Computed properties of Fe4Co3Mn (Im-3m)

Fe4Co3Mn was built from Fe4Co3Ni (Im-3m; itself made from CoFe by substitution) by replacing Ni by Mn.

How was it computed?
We optimised the atoms and lattice with plane-wave PBEsol, keeping the symmetry. For comparison we relaxed it with the machine-learned potential PET-OMat-S and r2SCAN+rVV10.

Computing times, on virtual CPUs of a shared Intel Xeon (Granite Rapids) server
Method | k-points | One run
PBEsol | 9×9×9 | 2.2 min on 1 CPU
r2SCAN+rVV10 | 9×9×9 | 97 s on 2 CPUs
PET-OMat-S | n/a | under 1 s on 1 CPU
One run is the wall time to compute the 8-atom cell from scratch, at fixed geometry with those k-points, plus any analysis of its bands, orbitals and charges, which differs between methods.

The formation energy's elemental references include antiferromagnetic fcc Mn. Bulk Fe4Co3Mn was computed with parallel spins. At its relaxed geometry under PBEsol, one antiparallel start ends about 85 meV per magnetic atom higher, and no other order was tried.

Where are the atoms?
{"space_group": "Im-3m (No. 229)", "abc_angstrom": [5.604, 5.604, 5.604], "angles": [90, 90, 90], "sites": [["Fe", "8c", 0.25, 0.25, 0.25], ["Co", "6b", 0, 0, 0.5], ["Mn", "2a", 0, 0, 0]]}

What does the calculation predict?
Property | Method and value
Formation energy (eV/atom) | PBEsol gives 0.028, PET-OMat-S gives 0.007
Spin moment per atom (μB) | PBEsol gives 2.17, r2SCAN+rVV10 gives 2.41
Volume per atom (Å³) | PBEsol gives 11.00, PET-OMat-S gives 11.34, r2SCAN+rVV10 gives 11.43
Bulk modulus (GPa) | PBEsol gives 217, PET-OMat-S gives 195

It has no band gap in PBEsol, and the states at the Fermi level are mainly Fe d, Mn d and Co d.

What is known of its stability?
At 0 K, PBEsol finds no imaginary vibration at the zone centre. In PBEsol it is unstable against its elements.